Relaxed structures: Sn2Si4C5Ge

A uniaxial stress strained Sn2Si4C5Ge along [100]. Positive strain is tensile. Indices refer to the conventional cell of the ordered crystal (Pm). The atoms and the rest of the lattice relaxed, so that the only stress is the imposed one.

Sn2Si4C5Ge (Pm), relaxed in MS2 (VASP):
{"group": "Pm", "cell": {"a": 4.587, "b": 3.169, "c": 10.847, "beta": 91.28}, "sites": [["C", "1a", 0.0029, 0, 0.3537], ["C", "1a", 0.0248, 0, 0.6235], ["C", "1b", 0.4487, 0.5, 0.7884], ["C", "1b", 0.5003, 0.5, 0.2215], ["C", "1b", 0.5074, 0.5, 0.4965], ["Ge", "1a", 0.9106, 0, 0.02], ["Si", "1a", 0.7227, 0, 0.225], ["Si", "1a", 0.7498, 0, 0.4932], ["Si", "1b", 0.2421, 0.5, 0.3538], ["Si", "1b", 0.253, 0.5, 0.6365], ["Sn", "1a", 0.7588, 0, 0.7861], ["Sn", "1b", 0.3789, 0.5, 0.0019]]}

Sn2Si4C5Ge (Pm), -2.4% uniaxial strain along [100], relaxed in r2SCAN (VASP):
{"group": "Pm", "cell": {"a": 4.485, "b": 3.203, "c": 10.948, "beta": 91.18}, "sites": [["C", "1a", 0.0038, 0, 0.3541], ["C", "1a", 0.0242, 0, 0.6245], ["C", "1b", 0.4502, 0.5, 0.7879], ["C", "1b", 0.5003, 0.5, 0.2205], ["C", "1b", 0.5077, 0.5, 0.4961], ["Ge", "1a", 0.9074, 0, 0.0198], ["Si", "1a", 0.7233, 0, 0.2254], ["Si", "1a", 0.7506, 0, 0.4934], ["Si", "1b", 0.2437, 0.5, 0.3539], ["Si", "1b", 0.2536, 0.5, 0.636], ["Sn", "1a", 0.759, 0, 0.7862], ["Sn", "1b", 0.3763, 0.5, 0.0021]]}

Sn2Si4C5Ge (Pm), -2.4% uniaxial strain along [100], relaxed in PBEsol (GPAW):
{"group": "Pm", "cell": {"a": 4.487, "b": 3.2, "c": 10.936, "beta": 91.23}, "sites": [["C", "1a", 0.003, 0, 0.3542], ["C", "1a", 0.0236, 0, 0.6251], ["C", "1b", 0.4512, 0.5, 0.7891], ["C", "1b", 0.4977, 0.5, 0.2191], ["C", "1b", 0.507, 0.5, 0.4961], ["Ge", "1a", 0.9101, 0, 0.0197], ["Si", "1a", 0.7219, 0, 0.2251], ["Si", "1a", 0.7492, 0, 0.4934], ["Si", "1b", 0.2423, 0.5, 0.3537], ["Si", "1b", 0.2537, 0.5, 0.6365], ["Sn", "1a", 0.7606, 0, 0.7865], ["Sn", "1b", 0.3798, 0.5, 0.0014]]}

Sn2Si4C5Ge (Pm), -1.2% uniaxial strain along [100], relaxed in r2SCAN (VASP):
{"group": "Pm", "cell": {"a": 4.54, "b": 3.193, "c": 10.903, "beta": 91.17}, "sites": [["C", "1a", 0.004, 0, 0.3539], ["C", "1a", 0.0239, 0, 0.6246], ["C", "1b", 0.4508, 0.5, 0.7878], ["C", "1b", 0.5012, 0.5, 0.2208], ["C", "1b", 0.5077, 0.5, 0.4963], ["Ge", "1a", 0.9085, 0, 0.0196], ["Si", "1a", 0.7236, 0, 0.2253], ["Si", "1a", 0.7507, 0, 0.4935], ["Si", "1b", 0.2439, 0.5, 0.3537], ["Si", "1b", 0.2531, 0.5, 0.6363], ["Sn", "1a", 0.7573, 0, 0.786], ["Sn", "1b", 0.3754, 0.5, 0.0022]]}

Sn2Si4C5Ge (Pm), -1.2% uniaxial strain along [100], relaxed in PBEsol (GPAW):
{"group": "Pm", "cell": {"a": 4.542, "b": 3.19, "c": 10.889, "beta": 91.21}, "sites": [["C", "1a", 0.0033, 0, 0.354], ["C", "1a", 0.0232, 0, 0.6252], ["C", "1b", 0.4518, 0.5, 0.7891], ["C", "1b", 0.4987, 0.5, 0.2193], ["C", "1b", 0.5069, 0.5, 0.4963], ["Ge", "1a", 0.9111, 0, 0.0194], ["Si", "1a", 0.7223, 0, 0.225], ["Si", "1a", 0.7492, 0, 0.4935], ["Si", "1b", 0.2425, 0.5, 0.3536], ["Si", "1b", 0.2531, 0.5, 0.6367], ["Sn", "1a", 0.7587, 0, 0.7862], ["Sn", "1b", 0.3791, 0.5, 0.0018]]}

Sn2Si4C5Ge (Pm), +1.2% uniaxial strain along [100], relaxed in r2SCAN (VASP):
{"group": "Pm", "cell": {"a": 4.651, "b": 3.176, "c": 10.816, "beta": 91.14}, "sites": [["C", "1a", 0.0044, 0, 0.3533], ["C", "1a", 0.0232, 0, 0.6249], ["C", "1b", 0.4521, 0.5, 0.7877], ["C", "1b", 0.5029, 0.5, 0.2211], ["C", "1b", 0.5076, 0.5, 0.4966], ["Ge", "1a", 0.911, 0, 0.0191], ["Si", "1a", 0.7242, 0, 0.2251], ["Si", "1a", 0.7509, 0, 0.4936], ["Si", "1b", 0.2442, 0.5, 0.3533], ["Si", "1b", 0.2521, 0.5, 0.6369], ["Sn", "1a", 0.754, 0, 0.7857], ["Sn", "1b", 0.3734, 0.5, 0.0027]]}

Sn2Si4C5Ge (Pm), +1.2% uniaxial strain along [100], relaxed in PBEsol (GPAW):
{"group": "Pm", "cell": {"a": 4.652, "b": 3.171, "c": 10.802, "beta": 91.18}, "sites": [["C", "1a", 0.0036, 0, 0.3535], ["C", "1a", 0.0225, 0, 0.6254], ["C", "1b", 0.4532, 0.5, 0.7888], ["C", "1b", 0.5004, 0.5, 0.2199], ["C", "1b", 0.5069, 0.5, 0.4965], ["Ge", "1a", 0.9136, 0, 0.019], ["Si", "1a", 0.7228, 0, 0.225], ["Si", "1a", 0.7494, 0, 0.4936], ["Si", "1b", 0.2428, 0.5, 0.3532], ["Si", "1b", 0.2521, 0.5, 0.6372], ["Sn", "1a", 0.7555, 0, 0.7857], ["Sn", "1b", 0.3773, 0.5, 0.0022]]}

Sn2Si4C5Ge (Pm), +2.4% uniaxial strain along [100], relaxed in r2SCAN (VASP):
{"group": "Pm", "cell": {"a": 4.706, "b": 3.168, "c": 10.776, "beta": 91.13}, "sites": [["C", "1a", 0.0045, 0, 0.3529], ["C", "1a", 0.0229, 0, 0.6251], ["C", "1b", 0.4528, 0.5, 0.7876], ["C", "1b", 0.5036, 0.5, 0.2213], ["C", "1b", 0.5076, 0.5, 0.4967], ["Ge", "1a", 0.9126, 0, 0.019], ["Si", "1a", 0.7243, 0, 0.225], ["Si", "1a", 0.751, 0, 0.4937], ["Si", "1b", 0.2442, 0.5, 0.353], ["Si", "1b", 0.2516, 0.5, 0.6371], ["Sn", "1a", 0.7525, 0, 0.7856], ["Sn", "1b", 0.3723, 0.5, 0.0029]]}

Sn2Si4C5Ge (Pm), +2.4% uniaxial strain along [100], relaxed in PBEsol (GPAW):
{"group": "Pm", "cell": {"a": 4.708, "b": 3.162, "c": 10.763, "beta": 91.16}, "sites": [["C", "1a", 0.0039, 0, 0.3532], ["C", "1a", 0.0221, 0, 0.6255], ["C", "1b", 0.4535, 0.5, 0.7887], ["C", "1b", 0.5014, 0.5, 0.2202], ["C", "1b", 0.5068, 0.5, 0.4967], ["Ge", "1a", 0.9148, 0, 0.0188], ["Si", "1a", 0.7232, 0, 0.225], ["Si", "1a", 0.7496, 0, 0.4936], ["Si", "1b", 0.2429, 0.5, 0.3531], ["Si", "1b", 0.2515, 0.5, 0.6374], ["Sn", "1a", 0.7537, 0, 0.7855], ["Sn", "1b", 0.3764, 0.5, 0.0024]]}

Sn2Si4C5Ge (Pm), +2.4% uniaxial strain along [100], relaxed in MS2 (VASP):
{"group": "Pm", "cell": {"a": 4.697, "b": 3.152, "c": 10.772, "beta": 91.23}, "sites": [["C", "1a", 0.0035, 0, 0.3532], ["C", "1a", 0.0241, 0, 0.6237], ["C", "1b", 0.4495, 0.5, 0.7881], ["C", "1b", 0.5023, 0.5, 0.2222], ["C", "1b", 0.5074, 0.5, 0.4968], ["Ge", "1a", 0.9127, 0, 0.0194], ["Si", "1a", 0.7235, 0, 0.225], ["Si", "1a", 0.75, 0, 0.4934], ["Si", "1b", 0.2426, 0.5, 0.3535], ["Si", "1b", 0.2519, 0.5, 0.6369], ["Sn", "1a", 0.755, 0, 0.7855], ["Sn", "1b", 0.3775, 0.5, 0.0024]]}

Sn2Si4C5Ge (Pm), +2.4% uniaxial strain along [100], other dimensions held, relaxed in r2SCAN (VASP):
{"group": "Pm", "cell": {"a": 4.706, "b": 3.184, "c": 10.86, "beta": 91.15}, "sites": [["C", "1a", 0.0047, 0, 0.3533], ["C", "1a", 0.0231, 0, 0.625], ["C", "1b", 0.4533, 0.5, 0.7867], ["C", "1b", 0.5041, 0.5, 0.2221], ["C", "1b", 0.5078, 0.5, 0.4967], ["Ge", "1a", 0.9102, 0, 0.019], ["Si", "1a", 0.7241, 0, 0.2256], ["Si", "1a", 0.7514, 0, 0.4938], ["Si", "1b", 0.2447, 0.5, 0.3534], ["Si", "1b", 0.2519, 0.5, 0.6368], ["Sn", "1a", 0.7522, 0, 0.7851], ["Sn", "1b", 0.3725, 0.5, 0.0025]]}

Sn2Si4C5Ge (Pm), +2.4% uniaxial strain along [100], other dimensions held, relaxed in PBEsol (GPAW):
{"group": "Pm", "cell": {"a": 4.708, "b": 3.181, "c": 10.843, "beta": 91.23}, "sites": [["C", "1a", 0.004, 0, 0.3535], ["C", "1a", 0.0224, 0, 0.6254], ["C", "1b", 0.4542, 0.5, 0.7879], ["C", "1b", 0.5018, 0.5, 0.2209], ["C", "1b", 0.507, 0.5, 0.4967], ["Ge", "1a", 0.9127, 0, 0.0188], ["Si", "1a", 0.7228, 0, 0.2255], ["Si", "1a", 0.7499, 0, 0.4937], ["Si", "1b", 0.2433, 0.5, 0.3534], ["Si", "1b", 0.2519, 0.5, 0.637], ["Sn", "1a", 0.7535, 0, 0.7851], ["Sn", "1b", 0.3766, 0.5, 0.002]]}
